Relaxed structures: AgAl

In AgAl, one Ag atom in 16 (site 1 of 4) was replaced by Li, Au or Pb. All runs used one cell of 32 atoms, in which the atoms and the lattice relaxed.

AgAl (P3m1), relaxed in r2SCAN (VASP):
{"group": "P3m1", "cell": {"a": 2.906, "c": 18.124}, "sites": [["Ag", "1a", 0, 0, 0.9999], ["Ag", "1b", "1/3", "2/3", 0.1312], ["Ag", "1b", "1/3", "2/3", 0.6241], ["Ag", "1c", "2/3", "1/3", 0.8682], ["Al", "1a", 0, 0, 0.252], ["Al", "1a", 0, 0, 0.5007], ["Al", "1a", 0, 0, 0.7474], ["Al", "1c", "2/3", "1/3", 0.3765]]}

Li substituting for Ag (site 1 of 4) in AgAl (P3m1), 1 in 16, relaxed in PBEsol (VASP):
{"group": "P3m1", "cell": {"a": 5.739, "c": 18.28}, "sites": [["Ag", "1b", "1/3", "2/3", 0.1264], ["Ag", "1b", "1/3", "2/3", 0.6275], ["Ag", "1c", "2/3", "1/3", 0.87], ["Ag", "3d", 0, 0.5, 0.9983], ["Ag", "3d", 0.1665, 0.3329, 0.8707], ["Ag", "3d", 0.3327, 0.1664, 0.1257], ["Ag", "3d", 0.3333, 0.1667, 0.6283], ["Al", "1a", 0, 0, 0.2457], ["Al", "1a", 0, 0, 0.5049], ["Al", "1a", 0, 0, 0.7513], ["Al", "1c", "2/3", "1/3", 0.3758], ["Al", "3d", 0.0001, 0.5, 0.5042], ["Al", "3d", 0.0003, 0.5001, 0.7504], ["Al", "3d", 0.1664, 0.3327, 0.3755], ["Al", "3d", 0.5001, 0.0002, 0.2468], ["Li", "1a", 0, 0, 0.9986]]}

Li substituting for Ag (site 1 of 4) in AgAl (P3m1), 1 in 16, relaxed in r2SCAN (VASP):
{"group": "P3m1", "cell": {"a": 5.771, "c": 18.285}, "sites": [["Ag", "1b", "1/3", "2/3", 0.1291], ["Ag", "1b", "1/3", "2/3", 0.625], ["Ag", "1c", "2/3", "1/3", 0.869], ["Ag", "3d", 0.1663, 0.3326, 0.8698], ["Ag", "3d", 0.3325, 0.1663, 0.1285], ["Ag", "3d", 0.3334, 0.1667, 0.6259], ["Ag", "3d", 0.5, 0.0001, 0.9992], ["Al", "1a", 0, 0, 0.2493], ["Al", "1a", 0, 0, 0.5023], ["Al", "1a", 0, 0, 0.7494], ["Al", "1c", "2/3", "1/3", 0.3763], ["Al", "3d", 0.0007, 0.5003, 0.7485], ["Al", "3d", 0.1664, 0.3328, 0.3761], ["Al", "3d", 0.5, 0.0001, 0.5017], ["Al", "3d", 0.5001, 0.0001, 0.2502], ["Li", "1a", 0, 0, 0.9997]]}

Au substituting for Ag (site 1 of 4) in AgAl (P3m1), 1 in 16, relaxed in PBEsol (VASP):
{"group": "P3m1", "cell": {"a": 5.759, "c": 18.235}, "sites": [["Ag", "1b", "1/3", "2/3", 0.1278], ["Ag", "1b", "1/3", "2/3", 0.6277], ["Ag", "1c", "2/3", "1/3", 0.8689], ["Ag", "3d", 0, 0.5, 0.9985], ["Ag", "3d", 0.1666, 0.3331, 0.8691], ["Ag", "3d", 0.3332, 0.1666, 0.1276], ["Ag", "3d", 0.3334, 0.1667, 0.6275], ["Al", "1a", 0, 0, 0.2478], ["Al", "1a", 0, 0, 0.504], ["Al", "1a", 0, 0, 0.7496], ["Al", "1c", "2/3", "1/3", 0.3756], ["Al", "3d", 0.0001, 0.5001, 0.7499], ["Al", "3d", 0.1668, 0.3336, 0.3758], ["Al", "3d", 0.5, 0, 0.5042], ["Al", "3d", 0.5001, 0.0001, 0.2474], ["Au", "1a", 0, 0, 0.9986]]}

Au substituting for Ag (site 1 of 4) in AgAl (P3m1), 1 in 16, relaxed in r2SCAN (VASP):
{"group": "P3m1", "cell": {"a": 5.814, "c": 18.118}, "sites": [["Ag", "1b", "1/3", "2/3", 0.1318], ["Ag", "1b", "1/3", "2/3", 0.6243], ["Ag", "1c", "2/3", "1/3", 0.8677], ["Ag", "3d", 0, 0.5, 0.9999], ["Ag", "3d", 0.1666, 0.3331, 0.8679], ["Ag", "3d", 0.3332, 0.1666, 0.1314], ["Ag", "3d", 0.3334, 0.1667, 0.624], ["Al", "1a", 0, 0, 0.2524], ["Al", "1a", 0, 0, 0.5006], ["Al", "1a", 0, 0, 0.747], ["Al", "1c", "2/3", "1/3", 0.3764], ["Al", "3d", 0, 0.5, 0.7473], ["Al", "3d", 0.1669, 0.3338, 0.3766], ["Al", "3d", 0.5, 0.0001, 0.5008], ["Al", "3d", 0.5001, 0.0001, 0.252], ["Au", "1a", 0, 0, 0.9999]]}

Pb substituting for Ag (site 1 of 4) in AgAl (P3m1), 1 in 16, relaxed in PBEsol (VASP):
{"group": "P3m1", "cell": {"a": 5.871, "c": 17.89}, "sites": [["Ag", "1b", "1/3", "2/3", 0.1317], ["Ag", "1b", "1/3", "2/3", 0.6241], ["Ag", "1c", "2/3", "1/3", 0.8668], ["Ag", "3d", 0.1692, 0.3383, 0.8638], ["Ag", "3d", 0.3328, 0.1664, 0.6233], ["Ag", "3d", 0.3383, 0.1692, 0.1352], ["Ag", "3d", 0.5001, 0.0002, 0.9995], ["Al", "1a", 0, 0, 0.2534], ["Al", "1a", 0, 0, 0.5016], ["Al", "1a", 0, 0, 0.7457], ["Al", "1c", "2/3", "1/3", 0.3769], ["Al", "3d", 0.0027, 0.5014, 0.2534], ["Al", "3d", 0.1669, 0.3338, 0.3776], ["Al", "3d", 0.5002, 0.0004, 0.5017], ["Al", "3d", 0.501, 0.0019, 0.7453], ["Pb", "1a", 0, 0, 0.0001]]}

Pb substituting for Ag (site 1 of 4) in AgAl (P3m1), 1 in 16, relaxed in r2SCAN (VASP):
{"group": "P3m1", "cell": {"a": 5.893, "c": 18.001}, "sites": [["Ag", "1b", "1/3", "2/3", 0.1344], ["Ag", "1b", "1/3", "2/3", 0.6223], ["Ag", "1c", "2/3", "1/3", 0.8657], ["Ag", "3d", 0.1689, 0.3379, 0.8628], ["Ag", "3d", 0.3328, 0.1664, 0.6215], ["Ag", "3d", 0.3379, 0.169, 0.1376], ["Ag", "3d", 0.5001, 0.0002, 0.0003], ["Al", "1a", 0, 0, 0.2563], ["Al", "1a", 0, 0, 0.4995], ["Al", "1a", 0, 0, 0.744], ["Al", "1c", "2/3", "1/3", 0.3774], ["Al", "3d", 0.0023, 0.5011, 0.2562], ["Al", "3d", 0.1671, 0.3341, 0.3781], ["Al", "3d", 0.5001, 0.0003, 0.4997], ["Al", "3d", 0.5009, 0.0018, 0.7437], ["Pb", "1a", 0, 0, 0.0008]]}
